Relaxed structures: In2GaP2As

In In2GaP2As, every In atom was replaced by Al or Sb. Each began in the structure of In2GaP2As, and the atoms and the lattice relaxed within its symmetry.

Sb2GaP2As (Imm2), held on the lattice of In2GaP2As, relaxed in PBEsol (VASP):
{"group": "Imm2", "cell": {"a": 4.103, "b": 12.271, "c": 5.816}, "sites": [["As", "2a", 0, 0, 0.3476], ["Ga", "2b", 0, 0.5, 0.0616], ["P", "4d", 0, 0.3187, 0.2079], ["Sb", "4d", 0, 0.1344, 0.9625]]}
